Relaxed structures: Sr2ZrTiO6

In Sr2ZrTiO6, every Ti atom was replaced by Ru, Sn or Hf. Each began in the structure of Sr2ZrTiO6, and the atoms and the lattice relaxed within its symmetry.

Sr2ZrTiO6 (Fm-3m), unstable to distortion according to a learned potential, relaxed in LDA+U (VASP):
{"group": "Fm-3m", "cell": {"a": 7.985}, "sites": [["O", "24e", 0, 0, 0.2565], ["Sr", "8c", 0.25, 0.25, 0.25], ["Ti", "4b", 0, 0, 0.5], ["Zr", "4a", 0, 0, 0]]}

Sr2ZrTiO6 (Fm-3m), unstable to distortion according to a learned potential, relaxed in r2SCAN+rVV10 (VASP):
{"group": "Fm-3m", "cell": {"a": 8.037}, "sites": [["O", "24e", 0, 0, 0.2573], ["Sr", "8c", 0.25, 0.25, 0.25], ["Ti", "4b", 0, 0, 0.5], ["Zr", "4a", 0, 0, 0]]}

Sr2ZrRuO6 (Fm-3m), spin-polarized, unstable to distortion according to a learned potential, relaxed in PBEsol (our DFT code):
{"group": "Fm-3m", "cell": {"a": 8.02}, "sites": [["O", "24e", 0, 0, 0.2559], ["Ru", "4b", 0, 0, 0.5], ["Sr", "8c", 0.25, 0.25, 0.25], ["Zr", "4a", 0, 0, 0]]}

Sr2ZrRuO6 (Fm-3m), spin-polarized, unstable to distortion according to a learned potential, relaxed in LDA+U (VASP):
{"group": "Fm-3m", "cell": {"a": 7.96}, "sites": [["O", "24e", 0, 0, 0.2562], ["Ru", "4b", 0, 0, 0.5], ["Sr", "8c", 0.25, 0.25, 0.25], ["Zr", "4a", 0, 0, 0]]}

Sr2ZrRuO6 (Fm-3m), spin-polarized, unstable to distortion according to a learned potential, relaxed in r2SCAN+rVV10 (VASP):
{"group": "Fm-3m", "cell": {"a": 8.048}, "sites": [["O", "24e", 0, 0, 0.2556], ["Ru", "4b", 0, 0, 0.5], ["Sr", "8c", 0.25, 0.25, 0.25], ["Zr", "4a", 0, 0, 0]]}

Sr2ZrSnO6 (Fm-3m), unstable to distortion according to a learned potential, relaxed in r2SCAN (our DFT code):
{"group": "Fm-3m", "cell": {"a": 8.204}, "sites": [["O", "24e", 0, 0, 0.2518], ["Sn", "4b", 0, 0, 0.5], ["Sr", "8c", 0.25, 0.25, 0.25], ["Zr", "4a", 0, 0, 0]]}

Sr2ZrSnO6 (Fm-3m), unstable to distortion according to a learned potential, relaxed in LDA+U (VASP):
{"group": "Fm-3m", "cell": {"a": 8.136}, "sites": [["O", "24e", 0, 0, 0.251], ["Sn", "4b", 0, 0, 0.5], ["Sr", "8c", 0.25, 0.25, 0.25], ["Zr", "4a", 0, 0, 0]]}

Sr2ZrSnO6 (Fm-3m), unstable to distortion according to a learned potential, relaxed in r2SCAN+rVV10 (VASP):
{"group": "Fm-3m", "cell": {"a": 8.192}, "sites": [["O", "24e", 0, 0, 0.2517], ["Sn", "4b", 0, 0, 0.5], ["Sr", "8c", 0.25, 0.25, 0.25], ["Zr", "4a", 0, 0, 0]]}

Sr2ZrHfO6 (Fm-3m), unstable to distortion according to a learned potential, relaxed in r2SCAN (our DFT code):
{"group": "Fm-3m", "cell": {"a": 8.265}, "sites": [["Hf", "4b", 0, 0, 0.5], ["O", "24e", 0, 0, 0.2509], ["Sr", "8c", 0.25, 0.25, 0.25], ["Zr", "4a", 0, 0, 0]]}

Sr2ZrHfO6 (Fm-3m), unstable to distortion according to a learned potential, relaxed in LDA+U (VASP):
{"group": "Fm-3m", "cell": {"a": 8.167}, "sites": [["Hf", "4b", 0, 0, 0.5], ["O", "24e", 0, 0, 0.2512], ["Sr", "8c", 0.25, 0.25, 0.25], ["Zr", "4a", 0, 0, 0]]}

Sr2ZrHfO6 (Fm-3m), unstable to distortion according to a learned potential, relaxed in r2SCAN+rVV10 (VASP):
{"group": "Fm-3m", "cell": {"a": 8.236}, "sites": [["Hf", "4b", 0, 0, 0.5], ["O", "24e", 0, 0, 0.2514], ["Sr", "8c", 0.25, 0.25, 0.25], ["Zr", "4a", 0, 0, 0]]}

Sr2ZrHfO6 (Fm-3m), held on the lattice of Sr2ZrTiO6, relaxed in r2SCAN (our DFT code):
{"group": "Fm-3m", "cell": {"a": 8.049}, "sites": [["Hf", "4b", 0, 0, 0.5], ["O", "24e", 0, 0, 0.2508], ["Sr", "8c", 0.25, 0.25, 0.25], ["Zr", "4a", 0, 0, 0]]}

Sr2ZrHfO6 (Fm-3m), held on the lattice of Sr2ZrTiO6, relaxed in PBEsol (our DFT code):
{"group": "Fm-3m", "cell": {"a": 8.016}, "sites": [["Hf", "4b", 0, 0, 0.5], ["O", "24e", 0, 0, 0.2506], ["Sr", "8c", 0.25, 0.25, 0.25], ["Zr", "4a", 0, 0, 0]]}

Sr2ZrHfO6 (Fm-3m), held on the lattice of Sr2ZrTiO6, relaxed in LDA+U (VASP):
{"group": "Fm-3m", "cell": {"a": 7.986}, "sites": [["Hf", "4b", 0, 0, 0.5], ["O", "24e", 0, 0, 0.2511], ["Sr", "8c", 0.25, 0.25, 0.25], ["Zr", "4a", 0, 0, 0]]}

Sr2ZrHfO6 (Fm-3m), held on the lattice of Sr2ZrTiO6, relaxed in r2SCAN+rVV10 (VASP):
{"group": "Fm-3m", "cell": {"a": 8.037}, "sites": [["Hf", "4b", 0, 0, 0.5], ["O", "24e", 0, 0, 0.2512], ["Sr", "8c", 0.25, 0.25, 0.25], ["Zr", "4a", 0, 0, 0]]}
